Relaxed structures: Al7P2As3Sb2

In Al7P2As3Sb2, every Sb atom was replaced by N or Bi. Each began in the structure of Al7P2As3Sb2, and the atoms and the lattice relaxed within its symmetry.

Al7P2As3Sb2 (R3m), relaxed in r2SCAN (VASP):
{"group": "R3m", "cell": {"a": 4.07, "c": 70.056}, "sites": [["Al", "3a", 0, 0, 0.0002], ["Al", "3a", 0, 0, 0.1435], ["Al", "3a", 0, 0, 0.2804], ["Al", "3a", 0, 0, 0.4303], ["Al", "3a", 0, 0, 0.5698], ["Al", "3a", 0, 0, 0.7198], ["Al", "3a", 0, 0, 0.8566], ["As", "3a", 0, 0, 0.1786], ["As", "3a", 0, 0, 0.4654], ["As", "3a", 0, 0, 0.8917], ["P", "3a", 0, 0, 0.6037], ["P", "3a", 0, 0, 0.7536], ["Sb", "3a", 0, 0, 0.038], ["Sb", "3a", 0, 0, 0.3184]]}

Al7P2As3Sb2 (R3m), relaxed in PBEsol (VASP):
{"group": "R3m", "cell": {"a": 4.068, "c": 70.019}, "sites": [["Al", "3a", 0, 0, 0.1434], ["Al", "3a", 0, 0, 0.2802], ["Al", "3a", 0, 0, 0.4301], ["Al", "3a", 0, 0, 0.5698], ["Al", "3a", 0, 0, 0.7196], ["Al", "3a", 0, 0, 0.8566], ["Al", "3a", 0, 0, 0.9998], ["As", "3a", 0, 0, 0.1082], ["As", "3a", 0, 0, 0.5346], ["As", "3a", 0, 0, 0.8214], ["P", "3a", 0, 0, 0.2463], ["P", "3a", 0, 0, 0.3962], ["Sb", "3a", 0, 0, 0.6817], ["Sb", "3a", 0, 0, 0.9621]]}

Al7P2As3N2 (R3m), unstable to distortion according to a learned potential, relaxed in PBEsol (VASP):
{"group": "R3m", "cell": {"a": 3.717, "c": 64.481}, "sites": [["Al", "3a", 0, 0, 0.1398], ["Al", "3a", 0, 0, 0.2962], ["Al", "3a", 0, 0, 0.4199], ["Al", "3a", 0, 0, 0.5796], ["Al", "3a", 0, 0, 0.7028], ["Al", "3a", 0, 0, 0.8597], ["Al", "3a", 0, 0, 0.9992], ["As", "3a", 0, 0, 0.1021], ["As", "3a", 0, 0, 0.5418], ["As", "3a", 0, 0, 0.8219], ["N", "3a", 0, 0, 0.6735], ["N", "3a", 0, 0, 0.9702], ["P", "3a", 0, 0, 0.2597], ["P", "3a", 0, 0, 0.3835]]}

Al7P2As3Bi2 (R3m), relaxed in PBEsol (VASP):
{"group": "R3m", "cell": {"a": 4.09, "c": 70.762}, "sites": [["Al", "3a", 0, 0, 0.1436], ["Al", "3a", 0, 0, 0.2783], ["Al", "3a", 0, 0, 0.4312], ["Al", "3a", 0, 0, 0.5686], ["Al", "3a", 0, 0, 0.7215], ["Al", "3a", 0, 0, 0.8561], ["Al", "3a", 0, 0, 0.9998], ["As", "3a", 0, 0, 0.1088], ["As", "3a", 0, 0, 0.5339], ["As", "3a", 0, 0, 0.8213], ["Bi", "3a", 0, 0, 0.6829], ["Bi", "3a", 0, 0, 0.9616], ["P", "3a", 0, 0, 0.2449], ["P", "3a", 0, 0, 0.3975]]}
